Relaxed structures: AgTa2Sb3

In AgTa2Sb3, one Ag atom in 4 was replaced by Mg, Pt or Hg. All runs used one cell of 24 atoms, in which the atoms and the lattice relaxed.

Mg substituting for Ag in AgTa2Sb3 (P-4m2), 1 in 4, relaxed in PBEsol:
{"group": "I-4m2", "cell": {"a": 7.669, "c": 16.657}, "sites": [["Ag", "2b", 0, 0, 0.5], ["Ag", "4f", 0, 0.5, 0.0008], ["Mg", "2a", 0, 0, 0], ["Sb", "8g", 0.2485, 0.2485, 0.5], ["Sb", "8i", 0, 0.2491, 0.1922], ["Sb", "8i", 0, 0.2498, 0.6926], ["Ta", "8i", 0, 0.2494, 0.3672], ["Ta", "8i", 0, 0.2512, 0.8678]]}

Pt substituting for Ag in AgTa2Sb3 (P-4m2), 1 in 4, relaxed in PBEsol:
{"group": "I-4m2", "cell": {"a": 7.646, "c": 16.637}, "sites": [["Ag", "2b", 0, 0, 0.5], ["Ag", "4f", 0, 0.5, 0.5012], ["Pt", "2a", 0, 0, 0], ["Sb", "8g", 0.2474, 0.2474, 0], ["Sb", "8i", 0, 0.2508, 0.6919], ["Sb", "8i", 0, 0.2523, 0.1934], ["Ta", "8i", 0, 0.2437, 0.8678], ["Ta", "8i", 0, 0.2502, 0.368]]}

Hg substituting for Ag in AgTa2Sb3 (P-4m2), 1 in 4, relaxed in PBEsol:
{"group": "I-4m2", "cell": {"a": 7.685, "c": 16.672}, "sites": [["Ag", "2b", 0, 0, 0.5], ["Ag", "4f", 0, 0.5, 0.0002], ["Hg", "2a", 0, 0, 0], ["Sb", "8g", 0.2448, 0.2448, 0.5], ["Sb", "8i", 0, 0.2495, 0.1928], ["Sb", "8i", 0, 0.25, 0.6931], ["Ta", "8i", 0, 0.2499, 0.3671], ["Ta", "8i", 0, 0.2505, 0.8679]]}
